Crystal record: As2S2Te (R3m)

As2S2Te was built from Sb2S2Te (R3m) by replacing Sb by As.

The geometry is from r2SCAN+rVV10 (VASP, 450 eV cutoff) under symmetry constraints. Single-point runs followed with the hybrid HSE06 (VASP) and LAK (VASP). Values from rev-vdW-DF2 (Quantum ESPRESSO) follow a separate relaxation.

Computing times, on virtual CPUs of a shared Intel Xeon server
Method | k-points | One run
r2SCAN+rVV10 (VASP) | 10×10×10 | not given
rev-vdW-DF2 (Quantum ESPRESSO) | 10×10×10 | 1.8 min on 8 CPUs
LAK (VASP) | 10×10×10 | not given
MGGAC (VASP) | 10×10×10 | not given
LC-ωPBE (VASP) | 6×6×6 | not given
HSE06 (VASP) | 6×6×6 | not given
One run is the wall time to compute the 5-atom cell from scratch, at fixed geometry with those k-points, plus any analysis of its bands, orbitals and charges, which differs between methods.

A machine-learned potential finds that this structure, once disturbed, distorts and gains at least 9 meV per atom. Spin-orbit coupling is left out of the properties listed below, though the crystal holds Te. The formation energy's elemental references include the S8 molecule.

Property | Method and value
Band gap (eV) | r2SCAN+rVV10 gives 0.91, HSE06 gives 1.23, rev-vdW-DF2 gives 0.74, LAK gives 1.02
Formation energy (eV/atom) | r2SCAN+rVV10 gives −0.081, rev-vdW-DF2 gives −0.140
Volume per atom (Å³) | r2SCAN+rVV10 gives 22.70, rev-vdW-DF2 gives 22.82
Harmonic-mean electron mass (m_e) | r2SCAN+rVV10 gives 0.149, LAK gives 0.158
Harmonic-mean hole mass (m_e) | r2SCAN+rVV10 gives 0.41

In r2SCAN+rVV10 the valence edge is mainly S p and Te p. LC-ωPBE typically makes a semiconductor's gap 4.5 eV too wide. The hybrid LC-ωPBE in the program VASP disagrees on the band gap, giving 5.31 eV.

The crystal is trigonal (R3m). Its primitive cell in extended XYZ format, in Å:
5
Lattice="1.8816 3.259 0 -1.8816 3.259 0 0 -2.1726 9.2565" pbc="T T T"
S 0 2.173 1.662
S 0 0 4.529
As 0 4.345 9.25
As 0 4.345 3.236
Te 0 2.173 7.565

Te has 3 As at 2.75 Å.